Relaxed structures: PbCdSn2Se4

In PbCdSn2Se4, one Sn atom in 8 (site 2 of 2) was replaced by Ga or Sb. All runs used one cell of 32 atoms, in which the atoms and the lattice relaxed.

PbCdSn2Se4 (Pm), relaxed in rVV10 (our DFT code):
{"group": "Pm", "cell": {"a": 4.347, "b": 4.315, "c": 12.015, "beta": 90.04}, "sites": [["Cd", "1a", 0.061, 0, 0.1251], ["Pb", "1a", 0.9987, 0, 0.6251], ["Se", "1a", 0.9705, 0, 0.8891], ["Se", "1a", 0.9741, 0, 0.361], ["Se", "1b", 0.488, 0.5, 0.1248], ["Se", "1b", 0.491, 0.5, 0.6247], ["Sn", "1b", 0.5072, 0.5, 0.8822], ["Sn", "1b", 0.5094, 0.5, 0.368]]}

PbCdSn2Se4 (Pm), relaxed in r2SCAN+rVV10 (our DFT code):
{"group": "Pm", "cell": {"a": 4.26, "b": 4.226, "c": 11.787, "beta": 90.06}, "sites": [["Cd", "1a", 0.0506, 0, 0.1249], ["Pb", "1a", 0.0015, 0, 0.6248], ["Se", "1a", 0.9697, 0, 0.8898], ["Se", "1a", 0.9736, 0, 0.3606], ["Se", "1b", 0.491, 0.5, 0.1249], ["Se", "1b", 0.4959, 0.5, 0.6248], ["Sn", "1b", 0.5083, 0.5, 0.8828], ["Sn", "1b", 0.5094, 0.5, 0.3675]]}

Ga substituting for Sn (site 2 of 2) in PbCdSn2Se4 (Pm), 1 in 8, relaxed in rVV10 (our DFT code):
32
Lattice="-8.6778 0 -0.0074 -4.3389 -8.6351 -0.0037 4.3064 0 11.9248" pbc="T T T"
Cd -8.364 -8.611 1.455
Cd -4.06 -8.634 1.468
Se -10.918 -6.476 1.503
Se -6.553 -6.476 1.451
Cd -8.364 -4.341 1.455
Cd -4.06 -4.318 1.468
Se -6.582 -2.169 1.484
Se -2.243 -2.149 1.487
Se -8.825 -8.631 4.27
Se -4.479 -8.631 4.283
Sn -6.486 -6.476 4.326
Se -8.825 -4.322 4.27
Se -4.479 -4.322 4.283
Sn -2.143 -6.476 4.422
Sn -6.482 -2.162 4.384
Sn -2.143 -2.155 4.388
Se -6.57 -2.162 7.442
Se -2.231 -2.155 7.446
Pb -8.709 -8.63 7.472
Pb -4.353 -8.625 7.478
Se -6.57 -6.476 7.458
Se -2.229 -6.476 7.525
Pb -4.353 -4.328 7.478
Pb -0.032 -4.323 7.479
Sn -6.522 -6.476 10.507
Ga -2.092 -6.476 10.498
Sn 2.162 -2.211 10.515
Sn -2.177 -2.106 10.512
Se -8.848 -8.634 10.593
Se -4.511 -8.617 10.601
Se -4.511 -4.336 10.601
Se -0.17 -4.318 10.601

Ga substituting for Sn (site 2 of 2) in PbCdSn2Se4 (Pm), 1 in 8, relaxed in vdW-DF2 (VASP):
32
Lattice="-9.212 0 -0.0232 -4.606 -8.8734 -0.0116 4.5929 0 12.207" pbc="T T T"
Cd -8.778 -8.853 1.474
Se -11.712 -6.655 1.51
Se -7.062 -6.655 1.47
Cd -8.778 -4.457 1.474
Cd -4.201 -4.423 1.493
Se -7.079 -2.233 1.508
Se -2.473 -2.204 1.52
Cd 0.405 -0.014 1.504
Se -9.477 -8.87 4.328
Se -9.477 -4.44 4.328
Se -4.869 -8.87 4.351
Sn -6.8 -6.655 4.405
Se -4.869 -4.44 4.351
Sn -2.185 -6.655 4.503
Sn -6.797 -2.222 4.464
Sn -2.191 -2.215 4.476
Se -7.017 -6.655 7.61
Se -7.015 -2.215 7.604
Se -2.409 -2.222 7.615
Pb -4.505 -8.862 7.652
Se -2.406 -6.655 7.661
Pb -4.505 -4.448 7.652
Pb 0.084 -4.435 7.673
Pb -4.522 -0.001 7.661
Sn -6.831 -6.655 10.749
Ga -2.069 -6.655 10.761
Sn 2.396 -2.251 10.773
Sn -2.21 -2.186 10.762
Se -4.836 -0.04 10.843
Se -4.894 -8.858 10.857
Se -4.894 -4.452 10.857
Se -0.23 -4.397 10.854

Ga substituting for Sn (site 2 of 2) in PbCdSn2Se4 (Pm), 1 in 8, relaxed in r2SCAN+rVV10 (our DFT code):
32
Lattice="-8.5165 0 -0.009 -4.2583 -8.4427 -0.0045 4.2287 0 11.6984" pbc="T T T"
Cd -8.249 -8.437 1.421
Cd -4.02 -8.438 1.427
Se -6.446 -6.332 1.398
Cd -8.249 -4.227 1.421
Cd -4.02 -4.226 1.427
Se -10.707 -6.332 1.509
Se -6.445 -2.104 1.45
Se -2.186 -2.117 1.455
Se -8.673 -8.44 4.175
Se -4.414 -8.439 4.176
Sn -6.363 -6.332 4.214
Se -8.673 -4.224 4.175
Se -4.414 -4.225 4.176
Sn -2.099 -6.332 4.32
Sn -6.363 -2.113 4.279
Sn -2.104 -2.108 4.283
Pb -8.538 -8.433 7.319
Pb -4.25 -8.433 7.322
Se -6.427 -6.332 7.341
Pb -4.25 -4.231 7.322
Pb -0.022 -4.231 7.328
Se -6.425 -2.119 7.314
Se -2.167 -2.103 7.318
Se -2.17 -6.332 7.556
Sn -6.358 -6.332 10.296
Ga -2.01 -6.332 10.323
Sn 2.142 -2.155 10.308
Sn -2.117 -2.067 10.303
Se -8.738 -8.418 10.397
Se -4.397 -8.417 10.39
Se -4.397 -4.247 10.39
Se -0.221 -4.246 10.406

Sb substituting for Sn (site 2 of 2) in PbCdSn2Se4 (Pm), 1 in 8, relaxed in rVV10 (our DFT code):
32
Lattice="-8.6627 0 -0.0159 -4.3314 -8.6001 -0.0079 4.3102 0 12.0765" pbc="T T T"
Se -10.861 -6.45 1.44
Se -6.551 -6.45 1.395
Cd -8.518 -4.267 1.528
Cd -4.128 -4.293 1.543
Se -2.191 -2.16 1.472
Se -6.522 -2.14 1.464
Cd -4.187 -0.033 1.536
Cd 0.204 -0.007 1.551
Se -8.747 -8.597 4.375
Se -4.416 -8.598 4.378
Se -8.747 -4.303 4.375
Se -4.416 -4.303 4.378
Sn -6.463 -6.45 4.489
Sn -2.137 -6.45 4.473
Sn -2.139 -2.151 4.466
Sn -6.471 -2.149 4.459
Se -6.534 -6.45 7.399
Se -2.202 -6.45 7.504
Pb -4.338 -4.295 7.539
Pb -0.021 -4.295 7.53
Se -6.534 -2.152 7.488
Se -2.203 -2.148 7.496
Pb -4.352 -0.005 7.522
Pb -0.007 -0.005 7.547
Se -8.86 -8.559 10.7
Se -4.425 -8.586 10.691
Sn -6.441 -6.45 10.658
Sb -2.136 -6.45 10.719
Se -4.425 -4.314 10.691
Se -0.198 -4.341 10.716
Sn -2.155 -2.163 10.656
Sn 2.176 -2.137 10.663

Sb substituting for Sn (site 2 of 2) in PbCdSn2Se4 (Pm), 1 in 8, relaxed in vdW-DF2 (VASP):
32
Lattice="-9.1088 0 -0.1519 -4.5544 -8.8203 -0.076 4.7209 0 12.5842" pbc="T T T"
Se -11.445 -6.615 1.265
Se -6.977 -6.615 1.282
Se -6.901 -2.18 1.344
Se -2.346 -2.23 1.42
Cd -8.835 -4.333 1.499
Cd -4.152 -8.805 1.603
Cd -4.152 -4.425 1.603
Cd -4.28 -0.077 1.575
Se -4.679 -8.816 4.44
Se -9.235 -4.41 4.417
Se -4.679 -4.415 4.44
Se -4.68 0 4.493
Sn -6.633 -6.615 4.58
Sn -6.651 -2.208 4.578
Sn -2.093 -6.615 4.669
Sn -2.097 -2.202 4.654
Se -6.808 -6.615 7.487
Se -6.81 -2.213 7.556
Se -2.255 -2.197 7.632
Pb -8.972 -8.817 7.654
Se -2.252 -6.615 7.669
Pb -4.395 -4.401 7.803
Pb 0.137 -4.413 7.806
Pb 0.159 -0.009 7.879
Se -9.247 -8.742 10.95
Se -4.581 -4.401 10.941
Sn -6.521 -6.615 10.982
Se -0.027 -0.009 11.016
Sb -2.005 -6.615 11.147
Se -0.138 -4.489 11.102
Sn -2.041 -2.225 11.071
Sn 2.513 -2.185 11.146

Sb substituting for Sn (site 2 of 2) in PbCdSn2Se4 (Pm), 1 in 8, relaxed in r2SCAN+rVV10 (our DFT code):
32
Lattice="-8.4955 0 -0.0083 -4.2478 -8.401 -0.0041 4.2168 0 11.874" pbc="T T T"
Se -10.641 -6.301 1.402
Se -6.409 -6.301 1.369
Se -6.389 -2.097 1.423
Se -2.141 -2.103 1.427
Cd -8.442 -4.171 1.525
Cd -4.124 -4.186 1.535
Cd -4.194 -0.029 1.529
Cd 0.124 -0.015 1.539
Se -8.552 -8.399 4.314
Se -4.306 -8.399 4.315
Se -8.552 -4.202 4.314
Se -4.306 -4.202 4.315
Sn -6.341 -6.301 4.405
Sn -2.099 -6.301 4.41
Sn -6.349 -2.1 4.405
Sn -2.101 -2.1 4.41
Se -6.389 -6.301 7.199
Se -2.142 -6.301 7.3
Se -6.389 -2.098 7.295
Se -2.142 -2.102 7.299
Pb -4.254 -4.196 7.436
Pb -0.015 -4.197 7.428
Pb -4.263 -0.003 7.424
Pb -0.006 -0.005 7.441
Se -8.668 -8.365 10.547
Se -4.325 -8.385 10.543
Sn -6.353 -6.301 10.517
Se -4.325 -4.217 10.543
Sn -2.14 -2.123 10.523
Sn 2.108 -2.078 10.527
Sb -2.125 -6.301 10.574
Se -0.173 -4.236 10.555
